Crystal record: AlRh2Si (P4/mmm)

This crystal was modelled from MgRh2Si (P4/mmm) by replacing Mg by Al.

We optimised the atoms and lattice with plane-wave r2SCAN in our DFT code, keeping the symmetry. For comparison we relaxed it with PBEsol (our DFT code).

Computing times, on virtual CPUs of a shared AMD EPYC server
Method | k-points | One run
r2SCAN (our DFT code) | 13×13×6 | 34 s on 1 CPU
PBEsol (our DFT code) | 13×13×6 | 18 s on 1 CPU
rSCAN (GPAW) | 13×13×6 | not given
HSE06 (our DFT code) | 11×11×5 | 51 s on 2 CPUs
HSE12s (our DFT code) | 11×11×5 | 56 s on 2 CPUs
PBEsol+DMFT (w2dynamics) | 20×20×10 | not given
One run is the wall time to compute the 4-atom cell from scratch, at fixed geometry with those k-points, plus any analysis of its bands, orbitals and charges, which differs between methods. DMFT's k-points and times are for primitive cells, which can have fewer atoms, and one run covers its bands and all the iterations of its loop.

The plasma energy is the unscreened one, from the bands' slopes on the Fermi surface, which was sampled on a fine grid of its own, and not on the k-mesh. It is not the plasmon's energy, which is shifted by transitions between bands. Among metals that have been measured, Drude fits to optical data mostly come within 10% of such values for simple and noble metals. They are up to about 40% lower for transition metals and their compounds, and lower still for strongly correlated ones. The mean over directions is a root mean square. The product ρλ of resistivity and mean free path follows from the Fermi surface alone, which was sampled on a fine grid of its own, and not on the k-mesh. It assumes one mean free path λ for all electrons, and gives neither ρ nor λ by itself. The smaller it is, the less resistivity a thin film's or wire's surfaces add. As a guide to real films it is rough: among metals that have been measured, fits to resistivity against thickness match it for some, and are larger for most, at times tenfold. The mean over directions is a harmonic one.

The crystal is tetragonal (P4/mmm). Its primitive cell in fractional coordinates:
a, b, c = 2.836, 2.836, 6.507 Å; α, β, γ = 90°, 90°, 90°
Al 0 0 0
Si 0 0 0.5
Rh 0.5 0.5 0.2749
Rh 0.5 0.5 0.7251

Formation energy (eV/atom): r2SCAN gives −0.883, PBEsol gives −0.893
Volume per atom (Å³): r2SCAN gives 13.09, PBEsol gives 13.02
Drude plasma energy (mean over directions), in eV: r2SCAN gives 5.87, PBEsol gives 5.72
Resistivity times mean free path, ρλ (mean over directions), in 10⁻¹⁶ Ω m²: r2SCAN gives 12.2, PBEsol gives 11.6

It has no band gap in r2SCAN. It has none in HSE06 or HSE12s either. Local-orbital optB88-vdW in the program CP2K has no result, as it failed a test of convergence. Dynamical mean-field theory (PBEsol+DMFT in w2dynamics; U = 4.5 eV and J = 0.67 eV on Rh d) describes the paramagnet at 600 K. Such results depend on U and J. The paramagnet is a Fermi liquid. It has a mass enhancement of 1.1 and no large unscreened d moment.

At 0 K, PBEsol finds an imaginary vibration in a supercell of 128 atoms, which may only come from too few k-points, though PBEsol in the program Quantum ESPRESSO finds no imaginary vibration at the zone centre.